Orthorhombic MnFePdNi5 from first principles

The starting structure is that of Ni3Fe (Pm-3m), with 1/2 of the Fe replaced by Mn and 1/6 of the Ni replaced by Pd in one ordered arrangement.

How was it computed?
The geometry is from PBE (VASP, 500 eV cutoff) under symmetry constraints. Values from the machine-learned potential MACE-MPA-0 follow a separate relaxation.

Computing times, on virtual CPUs of a shared server
Method | k-points | One run
PBE (VASP) | 10×7×7 | 3.2 min on 12 CPUs
MACE-MPA-0 | n/a | under 1 s on 1 CPU
One run is the wall time to compute the 8-atom cell from scratch, at fixed geometry with those k-points, plus any analysis of its bands, orbitals and charges, which differs between methods.

The density of states is a broadened average over interpolated bands, and can be 20% or more from the value at the Fermi level itself. The formation energy's elemental references include antiferromagnetic fcc Mn. The spins were started parallel, and another order may lie lower. The k-mesh alone can make changes of about 3% in the density of states, so its trend here is hardly resolved.

Where are the atoms?
{"space_group": "Amm2 (No. 38)", "abc_angstrom": [3.612, 7.242, 7.278], "angles": [90, 90, 90], "sites": [["Mn", "2a", 0, 0, 0.9916], ["Fe", "2a", 0, 0, 0.5108], ["Ni", "2b", 0.5, 0, 0.7466], ["Ni", "4d", 0, 0.2574, 0.2492], ["Ni", "4e", 0.5, 0.2528, 0.0003], ["Pd", "2b", 0.5, 0, 0.2518]]}

What is known of its stability?
At 0 K, MACE-MPA-0 finds no imaginary vibration in a supercell of 64 atoms.

What does the calculation predict?
Formation energy (eV/atom): PBE gives −0.098, MACE-MPA-0 gives −0.096
Spin moment per atom (μB): PBE gives 1.22
Volume per atom (Å³): PBE gives 11.90, MACE-MPA-0 gives 11.96
Bulk modulus (GPa): MACE-MPA-0 gives 190
Density of states at E_F (states/eV per atom): PBE gives 0.71

It has no band gap in PBE, and the states at the Fermi level are mainly Ni d.